Computed properties of Sc4Mo4Sn3Ge (I4mm)

Sc4Mo4Sn3Ge was built from ScNbGe (P4/nmm) by replacing 75% of the Ge by Sn in an ordered pattern, then replacing Nb by Mo.

Method
Structure relaxed by r2SCAN in a DFT program. Relaxed separately: the hybrid HSE06 and PBEsol.

Computing times, on virtual CPUs of a shared AMD EPYC server
Method | k-points | One run
r2SCAN | 6×6×6 | 1.7 min on 1 CPU
PBEsol | 6×6×6 | 71 s on 1 CPU
r2SCAN+SOC | 6×6×6 | 1.9 min on 2 CPUs
HSE06 | 6×6×6 | 67 s on 8 CPUs
HSE12s+SOC | 6×6×6 | 4.8 min on 16 CPUs
PBEsol+DMFT (w2dynamics) | 6×6×6 | not given
One run is the wall time to compute the 12-atom cell from scratch, at fixed geometry with those k-points, plus any analysis of its bands, orbitals and charges, which differs between methods. DMFT's k-points and times are for primitive cells, which can have fewer atoms, and one run covers its bands and all the iterations of its loop.

A machine-learned potential finds that this structure, once disturbed, distorts and gains at least 14 meV per atom. r2SCAN: This metal's phonons change too much with the k-mesh or smearing to give. HSE06 tends to make a metal's bands too wide and its moments too large, so a GGA is often nearer to measurement. The density of states is a broadened average over interpolated bands, and can be 20% or more from the value at the Fermi level itself.

Properties
Formation energy (eV/atom): r2SCAN gives −0.338, HSE06 gives −0.327, PBEsol gives −0.348
Volume per atom (Å³): r2SCAN gives 19.59, HSE06 gives 19.39, PBEsol gives 19.09
Density of states within 0.4 eV of E_F (states/eV per atom): r2SCAN gives 0.71, HSE06 gives 0.56, PBEsol gives 0.76

It has no band gap in r2SCAN, and the states at the Fermi level are mainly Sc d and Mo d. It has none in HSE06 or HSE12s+SOC either. Dynamical mean-field theory (PBEsol+DMFT in w2dynamics; U = 3.2 eV and J = 0.53 eV on Mo d) describes the paramagnet at 600 K. Such results depend on U and J. The paramagnet is a Fermi liquid. It has a mass enhancement of 1.1 and no large unscreened d moment.

Stability
At 0 K, the machine-learned potential PET-OMat-S finds it unstable against strain.

Structure
{"space_group": "I4mm (No. 107)", "abc_angstrom": [5.554, 5.554, 15.242], "angles": [90, 90, 90], "sites": [["Sc", "4b", 0, 0.5, 0.4237], ["Sc", "2a", 0, 0, 0.5741], ["Sc", "2a", 0, 0, 0.0672], ["Sn", "4b", 0, 0.5, 0.1188], ["Sn", "2a", 0, 0, 0.383], ["Ge", "2a", 0, 0, 0.8793], ["Mo", "8c", 0.2553, 0.2553, 0.2528]]}